Trigonal Sn2TiS3Te3 from first principles

Sn2TiS3Te3 was built from Hf2TiS3Te3 (P3m1; itself made from HfS2 by substitution) by replacing Hf by Sn.

The geometry is from rev-vdW-DF2 (VASP, 450 eV cutoff) under symmetry constraints. Single-point runs followed with LAK (VASP).

Computing times, on virtual CPUs of a shared server
Method | k-points | One run
rev-vdW-DF2 (VASP) | 10×10×2 | 2 min on 6 CPUs
LAK (VASP) | 10×10×2 | 36 min on 2 CPUs
One run is the wall time to compute the 9-atom cell from scratch, at fixed geometry with those k-points, plus any analysis of its bands, orbitals and charges, which differs between methods.

The density of states is a broadened average over interpolated bands, and can be 20% or more from the value at the Fermi level itself. The formation energy's elemental references include the S8 molecule.

Property | Method and value
Formation energy (eV/atom) | rev-vdW-DF2 gives −0.475
Volume per atom (Å³) | rev-vdW-DF2 gives 25.75
Density of states at E_F (states/eV per atom) | rev-vdW-DF2 gives 0.34, LAK gives 0.24

It has no band gap in rev-vdW-DF2, and the states at the Fermi level are mainly Ti d and Te p.

{"space_group": "P3m1 (No. 156)", "abc_angstrom": [3.767, 3.767, 18.861], "angles": [90, 90, 120], "sites": [["S", "1c", 0.6667, 0.3333, 0.4074], ["S", "1c", 0.6667, 0.3333, 0.1026], ["S", "1b", 0.3333, 0.6667, 0.2521], ["Ti", "1a", 0, 0, 0.6541], ["Te", "1c", 0.6667, 0.3333, 0.7458], ["Te", "1b", 0.3333, 0.6667, 0.9203], ["Te", "1b", 0.3333, 0.6667, 0.563], ["Sn", "1a", 0, 0, 0.0252], ["Sn", "1a", 0, 0, 0.3294]]}